Relaxed structures: CoAl2O4

In CoAl2O4, one Co atom in 4 was replaced by Mn, Zn or Au. All runs used one cell of 28 atoms, in which the atoms and the lattice relaxed.

CoAl2O4 (Fd-3m), spin-polarized, relaxed in PBEsol (GPAW):
{"group": "Fd-3m", "origin": 2, "cell": {"a": 8.111}, "sites": [["Al", "16c", 0, 0, 0], ["Co", "8b", 0.125, 0.125, 0.625], ["O", "32e", 0.0138, 0.0138, 0.2362]]}

Mn substituting for Co in CoAl2O4 (Fd-3m), 1 in 4, spin-polarized, relaxed in PBEsol (GPAW):
{"group": "P-4m2", "cell": {"a": 5.753, "c": 8.137}, "sites": [["Al", "4j", 0, 0.2509, 0.8765], ["Al", "4k", 0.2508, 0.5, 0.6266], ["Co", "1b", 0.5, 0.5, 0], ["Co", "2g", 0, 0.5, 0.2505], ["Mn", "1d", 0, 0, 0.5], ["O", "4j", 0, 0.2219, 0.1114], ["O", "4j", 0, 0.2815, 0.642], ["O", "4k", 0.2229, 0.5, 0.8626], ["O", "4k", 0.2777, 0.5, 0.3893]]}

Zn substituting for Co in CoAl2O4 (Fd-3m), 1 in 4, spin-polarized, relaxed in PBEsol (GPAW):
{"group": "P-4m2", "cell": {"a": 5.736, "c": 8.113}, "sites": [["Al", "4j", 0, 0.2501, 0.8749], ["Al", "4k", 0.2499, 0.5, 0.625], ["Co", "1b", 0.5, 0.5, 0], ["Co", "2g", 0, 0.5, 0.2491], ["O", "4j", 0, 0.2222, 0.1111], ["O", "4j", 0, 0.2775, 0.6388], ["O", "4k", 0.2224, 0.5, 0.8612], ["O", "4k", 0.2774, 0.5, 0.3888], ["Zn", "1d", 0, 0, 0.5]]}

Au substituting for Co in CoAl2O4 (Fd-3m), 1 in 4, spin-polarized, relaxed in PBEsol (GPAW):
{"group": "P-4m2", "cell": {"a": 5.777, "c": 8.252}, "sites": [["Al", "4j", 0, 0.2517, 0.8797], ["Al", "4k", 0.2511, 0.5, 0.6293], ["Au", "1d", 0, 0, 0.5], ["Co", "1b", 0.5, 0.5, 0], ["Co", "2g", 0, 0.5, 0.2535], ["O", "4j", 0, 0.2235, 0.1107], ["O", "4j", 0, 0.2947, 0.6566], ["O", "4k", 0.2276, 0.5, 0.8687], ["O", "4k", 0.2779, 0.5, 0.3899]]}
